La4RuMn3 (Pmm2)

La4RuMn3 was built from La4RuCu3 (Pmm2) by replacing Cu by Au, then replacing Au by Mn.

How was it computed?
The geometry is from PBEsol (420 eV cutoff) under symmetry constraints.

Computing times, on virtual CPUs of a shared AMD EPYC server
Method | k-points | One run
PBEsol | 10×8×4 | 2.6 min on 2 CPUs
One run is the wall time to compute the 8-atom cell from scratch, at fixed geometry with those k-points, plus any analysis of its bands, orbitals and charges, which differs between methods.

The cell's proportions changed by 48% as it relaxed. PBEsol: This metal's phonons change too much with the k-mesh or smearing to give. The formation energy's elemental references include antiferromagnetic fcc Mn. The density of states is a broadened average over interpolated bands, and can be 20% or more from the value at the Fermi level itself. Bulk La4RuMn3 was computed with parallel spins. At its relaxed geometry under PBEsol, the lower of two antiparallel starts ends within 15 meV per magnetic atom, so the true order is left open.

What does the calculation predict?
Formation energy (eV/atom): PBEsol gives 0.180
Spin moment per atom (μB): PBEsol gives 0.36
Volume per atom (Å³): PBEsol gives 22.84
Density of states at E_F (states/eV per atom): PBEsol gives 1.13

It has no band gap in PBEsol, and the states at the Fermi level are mainly Mn d and La d. r2SCAN in a DFT program has no result, as it relaxes the crystal to another structure. The hybrid HSE06 in a DFT program has no result, as it relaxes the crystal to another structure.

What is known of its stability?
At 0 K, PBEsol finds a vibration that is very soft or unstable. In PBEsol it is unstable against its elements.

Where are the atoms?
{"space_group": "Pmm2 (No. 25)", "abc_angstrom": [3.55, 4.479, 11.491], "angles": [90, 90, 90], "sites": [["Mn", "1c", 0.5, 0, 0.4037], ["Mn", "1b", 0, 0.5, 0.7925], ["Mn", "1d", 0.5, 0.5, 0.8908], ["Ru", "1a", 0, 0, 0.2581], ["La", "1a", 0, 0, 0.9809], ["La", "1c", 0.5, 0, 0.7023], ["La", "1b", 0, 0.5, 0.4864], ["La", "1d", 0.5, 0.5, 0.2018]]}